Monoclinic Lu2S2O6ClF from first principles

This crystal was built from ScSeO3F (P-1) by replacing 50% of the F by Cl in an ordered pattern, then replacing Se by S, then replacing Sc by Lu.

We optimised the atoms and lattice with plane-wave r2SCAN, keeping the symmetry. We then ran the hybrid HSE06 on the result. For comparison we relaxed it with PBEsol.

Computing times, on virtual CPUs of a shared Intel Xeon server
Method | k-points | One run
r2SCAN | 6×5×4 | 2.9 min on 2 CPUs
PBEsol | 6×5×4 | 4.8 min on 1 CPU
r2SCAN (second run) | 6×5×4 | 4.8 min on 1 CPU
HSE06 | 3×3×2 | 4 min on 1 CPU
One run is the wall time to compute the 12-atom cell from scratch, at fixed geometry with those k-points, plus any analysis of its bands, orbitals and charges, which differs between methods.

A machine-learned potential finds that this structure, once disturbed, distorts and gains at least 7 meV per atom. The formation energy's elemental references include the S8 molecule.

The crystal is monoclinic (Pm). Its primitive cell in extended XYZ format, in Å:
12
Lattice="5.028 0.0452 0.2101 -0.6657 6.2107 0.1217 -0.2807 -0.1624 6.7528" pbc="T T T"
O 4.232 5.104 0.837
O -0.129 1.006 6.255
O -0.197 2.974 1.755
O 4.218 3.093 5.326
O -0.033 1.062 3.941
O 4.137 5.049 3.139
Cl 1.581 5.237 5.268
F 2.281 0.825 1.807
Lu 0.253 0.814 1.722
Lu 4.079 5.282 5.373
S 0.284 2.021 5.137
S 3.784 4.094 1.948

S has 3 O at 1.50 to 1.57 Å.

Band gap (eV): r2SCAN gives 5.48, HSE06 gives 6.59, PBEsol gives 4.96
Formation energy (eV/atom): r2SCAN gives −2.482, PBEsol gives −2.354
Volume per atom (Å³): r2SCAN gives 17.63, PBEsol gives 17.56
Mean static permittivity: r2SCAN gives 7.2, PBEsol gives 7.5
Bulk modulus (GPa): PBEsol gives 46
Harmonic-mean hole mass (m_e): r2SCAN gives 4.50

In r2SCAN the valence edge is mainly O p; the conduction edge is mainly Lu d.

At 0 K, r2SCAN finds no imaginary vibration at the zone centre.